Relaxed structures: PtAg3

Hydrostatic pressure was applied to PtAg3. The atoms and the lattice relaxed at each pressure.

PtAg3 (Pm-3m), relaxed in TPSS (VASP):
{"group": "Pm-3m", "cell": {"a": 4.042}, "sites": [["Ag", "3c", 0, 0.5, 0.5], ["Pt", "1a", 0, 0, 0]]}

PtAg3 (Pm-3m), at 4 GPa, relaxed in r2SCAN (VASP):
{"group": "Pm-3m", "cell": {"a": 4.019}, "sites": [["Ag", "3c", 0, 0.5, 0.5], ["Pt", "1a", 0, 0, 0]]}

PtAg3 (Pm-3m), at 4 GPa, relaxed in PBEsol (VASP):
{"group": "Pm-3m", "cell": {"a": 3.976}, "sites": [["Ag", "3c", 0, 0.5, 0.5], ["Pt", "1a", 0, 0, 0]]}

PtAg3 (Pm-3m), at 4 GPa, relaxed in TPSS (VASP):
{"group": "Pm-3m", "cell": {"a": 4.007}, "sites": [["Ag", "3c", 0, 0.5, 0.5], ["Pt", "1a", 0, 0, 0]]}

PtAg3 (Pm-3m), at 8 GPa, relaxed in r2SCAN (VASP):
{"group": "Pm-3m", "cell": {"a": 3.987}, "sites": [["Ag", "3c", 0, 0.5, 0.5], ["Pt", "1a", 0, 0, 0]]}

PtAg3 (Pm-3m), at 8 GPa, relaxed in PBEsol (VASP):
{"group": "Pm-3m", "cell": {"a": 3.948}, "sites": [["Ag", "3c", 0, 0.5, 0.5], ["Pt", "1a", 0, 0, 0]]}

PtAg3 (Pm-3m), at 8 GPa, relaxed in TPSS (VASP):
{"group": "Pm-3m", "cell": {"a": 3.977}, "sites": [["Ag", "3c", 0, 0.5, 0.5], ["Pt", "1a", 0, 0, 0]]}

PtAg3 (Pm-3m), at 12 GPa, relaxed in r2SCAN (VASP):
{"group": "Pm-3m", "cell": {"a": 3.96}, "sites": [["Ag", "3c", 0, 0.5, 0.5], ["Pt", "1a", 0, 0, 0]]}

PtAg3 (Pm-3m), at 12 GPa, relaxed in PBEsol (VASP):
{"group": "Pm-3m", "cell": {"a": 3.922}, "sites": [["Ag", "3c", 0, 0.5, 0.5], ["Pt", "1a", 0, 0, 0]]}

PtAg3 (Pm-3m), at 12 GPa, relaxed in TPSS (VASP):
{"group": "Pm-3m", "cell": {"a": 3.95}, "sites": [["Ag", "3c", 0, 0.5, 0.5], ["Pt", "1a", 0, 0, 0]]}
